Computed properties of ScGa5Al2O12 (R3)

This crystal was modelled from In3AlO6 (R3; itself made from In2O3 by substitution) by replacing In by Bi, then replacing 83.3% of the Bi by Ga in an ordered pattern, then replacing Bi by Sc.

Method
VASP relaxed the cell in PBEsol, with PBE PAW potentials (O, Al, Sc_sv, Ga_d), a 520 eV cutoff, Gaussian smearing of 0.02 eV. A copy was also relaxed with the machine-learned potential MACE-MPA-0.

Computing times, on virtual CPUs of a shared server
Method | k-points | One run
PBEsol (VASP) | 4×4×4 | 4.5 min on 1 CPU
MACE-MPA-0 | n/a | under 1 s on 1 CPU
One run is the wall time to compute the 20-atom cell from scratch, at fixed geometry with those k-points, plus any analysis of its bands, orbitals and charges, which differs between methods.

In PBEsol, the valence edge lies off the points of symmetry and was only roughly located, which at times puts the hole mass 10% or more off.

Properties
Property | PBEsol | MACE-MPA-0
Band gap (eV) | 3.47 | n/a
Formation energy (eV/atom) | −2.444 | −2.474
Volume per atom (Å³) | 9.68 | 9.89
Bulk modulus (GPa) | n/a | 201
Harmonic-mean electron mass (m_e) | 0.308 | n/a
Harmonic-mean hole mass (m_e) | 2.19 | n/a

In PBEsol the gap is indirect; the valence edge is mainly O p; the conduction edge is mainly Ga s and O s.

Stability
At 0 K, MACE-MPA-0 finds no imaginary vibration in a supercell of 80 atoms.

Structure
data_ScGa5Al2O12
_symmetry_space_group_name_H-M 'R3'
_symmetry_Int_Tables_number 146
_cell_length_a 4.986
_cell_length_b 4.986
_cell_length_c 26.964
_cell_angle_alpha 90
_cell_angle_beta 90
_cell_angle_gamma 120
loop_
_atom_site_label
_atom_site_fract_x
_atom_site_fract_y
_atom_site_fract_z
O1 0.0126 0.3214 0.1233
O2 0.0166 0.3626 0.2924
O3 0.0338 0.6642 0.0426
O4 0.6542 0.0354 0.2109
Al1 0 0 0.9254
Al2 0 0 0.424
Ga1 0 0 0.6784
Sc1 0 0 0.1785
Ga2 0 0 0.5746
Ga3 0 0 0.0715
Ga4 0 0 0.8194
Ga5 0 0 0.3207